Relaxed structures: Pt3In

In Pt3In, one In atom in 8 was replaced by Mg or Ge. All runs used one cell of 32 atoms, in which the atoms and the lattice relaxed.

Pt3In (Pm-3m), relaxed in r2SCAN+SOC:
{"group": "Pm-3m", "cell": {"a": 4.013}, "sites": [["In", "1a", 0, 0, 0], ["Pt", "3c", 0, 0.5, 0.5]]}

Pt3In (Pm-3m), relaxed in HSE06:
{"group": "Pm-3m", "cell": {"a": 4.005}, "sites": [["In", "1a", 0, 0, 0], ["Pt", "3c", 0, 0.5, 0.5]]}

Mg substituting for In in Pt3In (Pm-3m), 1 in 8, relaxed in r2SCAN:
{"group": "Pm-3m", "cell": {"a": 8.009}, "sites": [["In", "1b", 0.5, 0.5, 0.5], ["In", "3c", 0, 0.5, 0.5], ["In", "3d", 0, 0, 0.5], ["Mg", "1a", 0, 0, 0], ["Pt", "12i", 0, 0.2477, 0.2477], ["Pt", "12j", 0.2493, 0.2493, 0.5]]}

Mg substituting for In in Pt3In (Pm-3m), 1 in 8, relaxed in PBEsol:
{"group": "Pm-3m", "cell": {"a": 7.967}, "sites": [["In", "1b", 0.5, 0.5, 0.5], ["In", "3c", 0, 0.5, 0.5], ["In", "3d", 0, 0, 0.5], ["Mg", "1a", 0, 0, 0], ["Pt", "12i", 0, 0.2478, 0.2478], ["Pt", "12j", 0.2494, 0.2494, 0.5]]}

Mg substituting for In in Pt3In (Pm-3m), 1 in 8, relaxed in r2SCAN+SOC:
{"group": "Pm-3m", "cell": {"a": 8.006}, "sites": [["In", "1b", 0.5, 0.5, 0.5], ["In", "3c", 0, 0.5, 0.5], ["In", "3d", 0, 0, 0.5], ["Mg", "1a", 0, 0, 0], ["Pt", "12i", 0, 0.2475, 0.2475], ["Pt", "12j", 0.2493, 0.2493, 0.5]]}

Mg substituting for In in Pt3In (Pm-3m), 1 in 8, relaxed in HSE06:
{"group": "Pm-3m", "cell": {"a": 7.991}, "sites": [["In", "1b", 0.5, 0.5, 0.5], ["In", "3c", 0, 0.5, 0.5], ["In", "3d", 0, 0, 0.5], ["Mg", "1a", 0, 0, 0], ["Pt", "12i", 0, 0.2477, 0.2477], ["Pt", "12j", 0.2493, 0.2493, 0.5]]}

Ge substituting for In in Pt3In (Pm-3m), 1 in 8, relaxed in r2SCAN:
{"group": "Pm-3m", "cell": {"a": 8.008}, "sites": [["Ge", "1a", 0, 0, 0], ["In", "1b", 0.5, 0.5, 0.5], ["In", "3c", 0, 0.5, 0.5], ["In", "3d", 0, 0, 0.5], ["Pt", "12i", 0, 0.2472, 0.2472], ["Pt", "12j", 0.2492, 0.2492, 0.5]]}

Ge substituting for In in Pt3In (Pm-3m), 1 in 8, relaxed in PBEsol:
{"group": "Pm-3m", "cell": {"a": 7.965}, "sites": [["Ge", "1a", 0, 0, 0], ["In", "1b", 0.5, 0.5, 0.5], ["In", "3c", 0, 0.5, 0.5], ["In", "3d", 0, 0, 0.5], ["Pt", "12i", 0, 0.2473, 0.2473], ["Pt", "12j", 0.2492, 0.2492, 0.5]]}

Ge substituting for In in Pt3In (Pm-3m), 1 in 8, relaxed in r2SCAN+SOC:
{"group": "Pm-3m", "cell": {"a": 8.004}, "sites": [["Ge", "1a", 0, 0, 0], ["In", "1b", 0.5, 0.5, 0.5], ["In", "3c", 0, 0.5, 0.5], ["In", "3d", 0, 0, 0.5], ["Pt", "12i", 0, 0.2472, 0.2472], ["Pt", "12j", 0.2492, 0.2492, 0.5]]}

Ge substituting for In in Pt3In (Pm-3m), 1 in 8, relaxed in HSE06:
{"group": "Pm-3m", "cell": {"a": 7.989}, "sites": [["Ge", "1a", 0, 0, 0], ["In", "1b", 0.5, 0.5, 0.5], ["In", "3c", 0, 0.5, 0.5], ["In", "3d", 0, 0, 0.5], ["Pt", "12i", 0, 0.247, 0.247], ["Pt", "12j", 0.249, 0.249, 0.5]]}
